Relaxed structures: GeSi3O8

In GeSi3O8, every Ge atom was replaced by Ti, Sn or Hf. Each began in the structure of GeSi3O8, and the atoms and the lattice relaxed within its symmetry.

GeSi3O8 (C2/m), relaxed in r2SCAN (our DFT code):
{"group": "C2/m", "cell": {"a": 8.468, "b": 5.444, "c": 4.245, "beta": 90.44}, "sites": [["Ge", "2c", 0, 0, 0.5], ["O", "4i", 0.1539, 0, 0.179], ["O", "4i", 0.1554, 0.5, 0.1988], ["O", "8j", 0.0993, 0.2615, 0.6979], ["Si", "2d", 0, 0.5, 0.5], ["Si", "4e", 0.25, 0.25, 0]]}

GeSi3O8 (C2/m), relaxed in LAK (VASP):
{"group": "C2/m", "cell": {"a": 8.494, "b": 5.462, "c": 4.259, "beta": 90.51}, "sites": [["Ge", "2c", 0, 0, 0.5], ["O", "4i", 0.1541, 0, 0.1781], ["O", "4i", 0.1559, 0.5, 0.1983], ["O", "8j", 0.0991, 0.262, 0.6973], ["Si", "2d", 0, 0.5, 0.5], ["Si", "4e", 0.25, 0.25, 0]]}

GeSi3O8 (C2/m), relaxed in optB88-vdW (CP2K):
{"group": "C2/m", "cell": {"a": 8.543, "b": 5.523, "c": 4.289, "beta": 90.53}, "sites": [["Ge", "2c", 0, 0, 0.5], ["O", "4i", 0.1543, 0, 0.1752], ["O", "4i", 0.1555, 0.5, 0.198], ["O", "8j", 0.0993, 0.2626, 0.6971], ["Si", "2d", 0, 0.5, 0.5], ["Si", "4e", 0.25, 0.25, 0]]}

TiSi3O8 (C2/m), relaxed in r2SCAN (our DFT code):
{"group": "C2/m", "cell": {"a": 8.535, "b": 5.513, "c": 4.293, "beta": 90.87}, "sites": [["O", "4i", 0.1549, 0, 0.1679], ["O", "4i", 0.1552, 0.5, 0.2047], ["O", "8j", 0.1008, 0.268, 0.7008], ["Si", "2d", 0, 0.5, 0.5], ["Si", "4e", 0.25, 0.25, 0], ["Ti", "2c", 0, 0, 0.5]]}

TiSi3O8 (C2/m), relaxed in LAK (VASP):
{"group": "C2/m", "cell": {"a": 8.565, "b": 5.541, "c": 4.312, "beta": 90.99}, "sites": [["O", "4i", 0.1552, 0, 0.166], ["O", "4i", 0.1558, 0.5, 0.2047], ["O", "8j", 0.1007, 0.2691, 0.7008], ["Si", "2d", 0, 0.5, 0.5], ["Si", "4e", 0.25, 0.25, 0], ["Ti", "2c", 0, 0, 0.5]]}

TiSi3O8 (C2/m), relaxed in optB88-vdW (CP2K):
{"group": "C2/m", "cell": {"a": 8.599, "b": 5.578, "c": 4.321, "beta": 90.87}, "sites": [["O", "4i", 0.1553, 0, 0.1678], ["O", "4i", 0.1559, 0.5, 0.206], ["O", "8j", 0.1, 0.2677, 0.701], ["Si", "2d", 0, 0.5, 0.5], ["Si", "4e", 0.25, 0.25, 0], ["Ti", "2c", 0, 0, 0.5]]}

SnSi3O8 (C2/m), relaxed in r2SCAN (our DFT code):
{"group": "C2/m", "cell": {"a": 8.56, "b": 5.655, "c": 4.346, "beta": 91.7}, "sites": [["O", "4i", 0.1537, 0, 0.1517], ["O", "4i", 0.1578, 0.5, 0.2091], ["O", "8j", 0.1027, 0.2779, 0.7041], ["Si", "2d", 0, 0.5, 0.5], ["Si", "4e", 0.25, 0.25, 0], ["Sn", "2c", 0, 0, 0.5]]}

SnSi3O8 (C2/m), relaxed in LAK (VASP):
{"group": "C2/m", "cell": {"a": 8.593, "b": 5.682, "c": 4.361, "beta": 91.85}, "sites": [["O", "4i", 0.1541, 0, 0.1508], ["O", "4i", 0.1584, 0.5, 0.2096], ["O", "8j", 0.1025, 0.2785, 0.7042], ["Si", "2d", 0, 0.5, 0.5], ["Si", "4e", 0.25, 0.25, 0], ["Sn", "2c", 0, 0, 0.5]]}

SnSi3O8 (C2/m), relaxed in optB88-vdW (CP2K):
{"group": "C2/m", "cell": {"a": 8.624, "b": 5.738, "c": 4.39, "beta": 91.71}, "sites": [["O", "4i", 0.1536, 0, 0.1481], ["O", "4i", 0.1577, 0.5, 0.2085], ["O", "8j", 0.103, 0.2783, 0.7025], ["Si", "2d", 0, 0.5, 0.5], ["Si", "4e", 0.25, 0.25, 0], ["Sn", "2c", 0, 0, 0.5]]}

HfSi3O8 (C2/m), relaxed in r2SCAN (our DFT code):
{"group": "C2/m", "cell": {"a": 8.558, "b": 5.726, "c": 4.351, "beta": 92.46}, "sites": [["Hf", "2c", 0, 0, 0.5], ["O", "4i", 0.1538, 0, 0.1476], ["O", "4i", 0.16, 0.5, 0.2177], ["O", "8j", 0.1017, 0.2813, 0.7085], ["Si", "2d", 0, 0.5, 0.5], ["Si", "4e", 0.25, 0.25, 0]]}

HfSi3O8 (C2/m), relaxed in LAK (VASP):
{"group": "C2/m", "cell": {"a": 8.586, "b": 5.734, "c": 4.361, "beta": 92.5}, "sites": [["Hf", "2c", 0, 0, 0.5], ["O", "4i", 0.1541, 0, 0.1483], ["O", "4i", 0.1602, 0.5, 0.217], ["O", "8j", 0.1015, 0.2807, 0.7078], ["Si", "2d", 0, 0.5, 0.5], ["Si", "4e", 0.25, 0.25, 0]]}

HfSi3O8 (C2/m), relaxed in optB88-vdW (CP2K):
{"group": "C2/m", "cell": {"a": 8.602, "b": 5.772, "c": 4.373, "beta": 92.3}, "sites": [["Hf", "2c", 0, 0, 0.5], ["O", "4i", 0.1532, 0, 0.1491], ["O", "4i", 0.1598, 0.5, 0.2161], ["O", "8j", 0.1014, 0.2789, 0.7059], ["Si", "2d", 0, 0.5, 0.5], ["Si", "4e", 0.25, 0.25, 0]]}

SnSi3O8 (C2/m), held on the lattice of GeSi3O8, relaxed in r2SCAN (our DFT code):
{"group": "C2/m", "cell": {"a": 8.468, "b": 5.444, "c": 4.244, "beta": 90.44}, "sites": [["O", "4i", 0.1533, 0, 0.1536], ["O", "4i", 0.157, 0.5, 0.2117], ["O", "8j", 0.1036, 0.2782, 0.7071], ["Si", "2d", 0, 0.5, 0.5], ["Si", "4e", 0.25, 0.25, 0], ["Sn", "2c", 0, 0, 0.5]]}

SnSi3O8 (C2/m), held on the lattice of GeSi3O8, relaxed in LAK (VASP):
{"group": "C2/m", "cell": {"a": 8.494, "b": 5.462, "c": 4.259, "beta": 90.51}, "sites": [["O", "4i", 0.1538, 0, 0.1526], ["O", "4i", 0.1575, 0.5, 0.2122], ["O", "8j", 0.1034, 0.2787, 0.7074], ["Si", "2d", 0, 0.5, 0.5], ["Si", "4e", 0.25, 0.25, 0], ["Sn", "2c", 0, 0, 0.5]]}

SnSi3O8 (C2/m), held on the lattice of GeSi3O8, relaxed in optB88-vdW (CP2K):
{"group": "C2/m", "cell": {"a": 8.542, "b": 5.523, "c": 4.289, "beta": 90.53}, "sites": [["O", "4i", 0.153, 0, 0.1504], ["O", "4i", 0.1568, 0.5, 0.2094], ["O", "8j", 0.104, 0.2782, 0.7042], ["Si", "2d", 0, 0.5, 0.5], ["Si", "4e", 0.25, 0.25, 0], ["Sn", "2c", 0, 0, 0.5]]}
